Relaxed structures: In5P4Sb

In In5P4Sb, every In atom was replaced by Al or Ga. Each began in the structure of In5P4Sb, and the atoms and the lattice relaxed within its symmetry.

In5P4Sb (I-4m2), relaxed in AM05 (VASP):
{"group": "I-4m2", "cell": {"a": 4.258, "c": 30.032}, "sites": [["In", "2a", 0, 0, 0], ["In", "4e", 0, 0, 0.1914], ["In", "4e", 0, 0, 0.4044], ["P", "4f", 0, 0.5, 0.1435], ["P", "4f", 0, 0.5, 0.5478], ["Sb", "2d", 0, 0.5, 0.75]]}

In5P4Sb (I-4m2), relaxed in N12 (VASP):
{"group": "I-4m2", "cell": {"a": 4.228, "c": 29.865}, "sites": [["In", "2a", 0, 0, 0], ["In", "4e", 0, 0, 0.1911], ["In", "4e", 0, 0, 0.4047], ["P", "4f", 0, 0.5, 0.1431], ["P", "4f", 0, 0.5, 0.5477], ["Sb", "2d", 0, 0.5, 0.75]]}

In5P4Sb (I-4m2), relaxed in LC-ωPBE (our DFT code):
{"group": "I-4m2", "cell": {"a": 4.183, "c": 29.678}, "sites": [["In", "2a", 0, 0, 0], ["In", "4e", 0, 0, 0.1918], ["In", "4e", 0, 0, 0.4042], ["P", "4f", 0, 0.5, 0.1438], ["P", "4f", 0, 0.5, 0.5479], ["Sb", "2d", 0, 0.5, 0.75]]}

In5P4Sb (I-4m2), relaxed in PBEsol+D3(BJ) (SIESTA):
{"group": "I-4m2", "cell": {"a": 4.237, "c": 29.824}, "sites": [["In", "2a", 0, 0, 0], ["In", "4e", 0, 0, 0.1915], ["In", "4e", 0, 0, 0.4044], ["P", "4f", 0, 0.5, 0.1435], ["P", "4f", 0, 0.5, 0.5478], ["Sb", "2d", 0, 0.5, 0.75]]}

Al5P4Sb (I-4m2), relaxed in AM05 (VASP):
{"group": "I-4m2", "cell": {"a": 3.97, "c": 28.027}, "sites": [["Al", "2a", 0, 0, 0], ["Al", "4e", 0, 0, 0.1903], ["Al", "4e", 0, 0, 0.405], ["P", "4f", 0, 0.5, 0.1427], ["P", "4f", 0, 0.5, 0.5475], ["Sb", "2d", 0, 0.5, 0.75]]}

Al5P4Sb (I-4m2), relaxed in N12 (VASP):
{"group": "I-4m2", "cell": {"a": 3.921, "c": 27.681}, "sites": [["Al", "2a", 0, 0, 0], ["Al", "4e", 0, 0, 0.19], ["Al", "4e", 0, 0, 0.405], ["P", "4f", 0, 0.5, 0.1425], ["P", "4f", 0, 0.5, 0.5475], ["Sb", "2d", 0, 0.5, 0.75]]}

Al5P4Sb (I-4m2), relaxed in LC-ωPBE (our DFT code):
{"group": "I-4m2", "cell": {"a": 3.928, "c": 27.825}, "sites": [["Al", "2a", 0, 0, 0], ["Al", "4e", 0, 0, 0.1909], ["Al", "4e", 0, 0, 0.4047], ["P", "4f", 0, 0.5, 0.1431], ["P", "4f", 0, 0.5, 0.5477], ["Sb", "2d", 0, 0.5, 0.75]]}

Al5P4Sb (I-4m2), relaxed in PBEsol+D3(BJ) (SIESTA):
{"group": "I-4m2", "cell": {"a": 3.951, "c": 27.86}, "sites": [["Al", "2a", 0, 0, 0], ["Al", "4e", 0, 0, 0.1903], ["Al", "4e", 0, 0, 0.405], ["P", "4f", 0, 0.5, 0.1426], ["P", "4f", 0, 0.5, 0.5475], ["Sb", "2d", 0, 0.5, 0.75]]}

Ga5P4Sb (I-4m2), relaxed in AM05 (VASP):
{"group": "I-4m2", "cell": {"a": 3.942, "c": 27.881}, "sites": [["Ga", "2a", 0, 0, 0], ["Ga", "4e", 0, 0, 0.1909], ["Ga", "4e", 0, 0, 0.4046], ["P", "4f", 0, 0.5, 0.1433], ["P", "4f", 0, 0.5, 0.5477], ["Sb", "2d", 0, 0.5, 0.75]]}

Ga5P4Sb (I-4m2), relaxed in N12 (VASP):
{"group": "I-4m2", "cell": {"a": 3.922, "c": 27.768}, "sites": [["Ga", "2a", 0, 0, 0], ["Ga", "4e", 0, 0, 0.1907], ["Ga", "4e", 0, 0, 0.4046], ["P", "4f", 0, 0.5, 0.1431], ["P", "4f", 0, 0.5, 0.5477], ["Sb", "2d", 0, 0.5, 0.75]]}

Ga5P4Sb (I-4m2), relaxed in LC-ωPBE (our DFT code):
{"group": "I-4m2", "cell": {"a": 3.887, "c": 27.598}, "sites": [["Ga", "2a", 0, 0, 0], ["Ga", "4e", 0, 0, 0.1913], ["Ga", "4e", 0, 0, 0.4043], ["P", "4f", 0, 0.5, 0.1436], ["P", "4f", 0, 0.5, 0.5479], ["Sb", "2d", 0, 0.5, 0.75]]}

Ga5P4Sb (I-4m2), relaxed in PBEsol+D3(BJ) (SIESTA):
{"group": "I-4m2", "cell": {"a": 3.928, "c": 27.771}, "sites": [["Ga", "2a", 0, 0, 0], ["Ga", "4e", 0, 0, 0.1908], ["Ga", "4e", 0, 0, 0.4046], ["P", "4f", 0, 0.5, 0.1433], ["P", "4f", 0, 0.5, 0.5477], ["Sb", "2d", 0, 0.5, 0.75]]}

Ga5P4Sb (I-4m2), held on the lattice of In5P4Sb, relaxed in AM05 (VASP):
{"group": "I-4m2", "cell": {"a": 4.258, "c": 30.03}, "sites": [["Ga", "2a", 0, 0, 0], ["Ga", "4e", 0, 0, 0.1917], ["Ga", "4e", 0, 0, 0.4045], ["P", "4f", 0, 0.5, 0.1436], ["P", "4f", 0, 0.5, 0.5478], ["Sb", "2d", 0, 0.5, 0.75]]}

Ga5P4Sb (I-4m2), held on the lattice of In5P4Sb, relaxed in N12 (VASP):
{"group": "I-4m2", "cell": {"a": 4.228, "c": 29.856}, "sites": [["Ga", "2a", 0, 0, 0], ["Ga", "4e", 0, 0, 0.191], ["Ga", "4e", 0, 0, 0.4049], ["P", "4f", 0, 0.5, 0.143], ["P", "4f", 0, 0.5, 0.5476], ["Sb", "2d", 0, 0.5, 0.75]]}

Ga5P4Sb (I-4m2), held on the lattice of In5P4Sb, relaxed in LC-ωPBE (our DFT code):
{"group": "I-4m2", "cell": {"a": 4.183, "c": 29.678}, "sites": [["Ga", "2a", 0, 0, 0], ["Ga", "4e", 0, 0, 0.1922], ["Ga", "4e", 0, 0, 0.4041], ["P", "4f", 0, 0.5, 0.144], ["P", "4f", 0, 0.5, 0.548], ["Sb", "2d", 0, 0.5, 0.75]]}

Ga5P4Sb (I-4m2), held on the lattice of In5P4Sb, relaxed in PBEsol+D3(BJ) (SIESTA):
{"group": "I-4m2", "cell": {"a": 4.236, "c": 29.825}, "sites": [["Ga", "2a", 0, 0, 0], ["Ga", "4e", 0, 0, 0.1917], ["Ga", "4e", 0, 0, 0.4045], ["P", "4f", 0, 0.5, 0.1436], ["P", "4f", 0, 0.5, 0.5478], ["Sb", "2d", 0, 0.5, 0.75]]}
